Relaxed structures: CuCNS

In CuCNS, every S atom was replaced by O, Se or Te. Each began in the structure of CuCNS, and the atoms and the lattice relaxed within its symmetry.

CuCNS (R3m), relaxed in PBEsol (VASP):
{"group": "R3m", "cell": {"a": 3.761, "c": 16.303}, "sites": [["C", "3a", 0, 0, 0.1874], ["Cu", "3a", 0, 0, 0.0009], ["N", "3a", 0, 0, 0.1153], ["S", "3a", 0, 0, 0.2891]]}

CuCNS (R3m), relaxed in PBE+D3 (CP2K):
{"group": "R3m", "cell": {"a": 3.781, "c": 16.453}, "sites": [["C", "3a", 0, 0, 0.1873], ["Cu", "3a", 0, 0, 0.0009], ["N", "3a", 0, 0, 0.1159], ["S", "3a", 0, 0, 0.2886]]}

CuCNO (R3m), unstable to distortion according to a learned potential, relaxed in PBE+D3 (CP2K):
{"group": "R3m", "cell": {"a": 3.245, "c": 16.572}, "sites": [["C", "3a", 0, 0, 0.192], ["Cu", "3a", 0, 0, 0.0114], ["N", "3a", 0, 0, 0.1213], ["O", "3a", 0, 0, 0.268]]}

CuCNSe (R3m), relaxed in PBE+D3 (CP2K):
{"group": "R3m", "cell": {"a": 4.009, "c": 16.899}, "sites": [["C", "3a", 0, 0, 0.1837], ["Cu", "3a", 0, 0, 0.0022], ["N", "3a", 0, 0, 0.1143], ["Se", "3a", 0, 0, 0.2925]]}

CuCNTe (R3m), relaxed in PBE+D3 (CP2K):
{"group": "R3m", "cell": {"a": 4.314, "c": 17.529}, "sites": [["C", "3a", 0, 0, 0.1793], ["Cu", "3a", 0, 0, 0.0035], ["N", "3a", 0, 0, 0.1124], ["Te", "3a", 0, 0, 0.2974]]}

CuCNSe (R3m), held on the lattice of CuCNS, relaxed in PBEsol (VASP):
{"group": "R3m", "cell": {"a": 3.761, "c": 16.303}, "sites": [["C", "3a", 0, 0, 0.1842], ["Cu", "3a", 0, 0, 0.0017], ["N", "3a", 0, 0, 0.1127], ["Se", "3a", 0, 0, 0.2941]]}

CuCNSe (R3m), held on the lattice of CuCNS, relaxed in PBE+D3 (CP2K):
{"group": "R3m", "cell": {"a": 3.781, "c": 16.453}, "sites": [["C", "3a", 0, 0, 0.1841], ["Cu", "3a", 0, 0, 0.0019], ["N", "3a", 0, 0, 0.1133], ["Se", "3a", 0, 0, 0.2934]]}
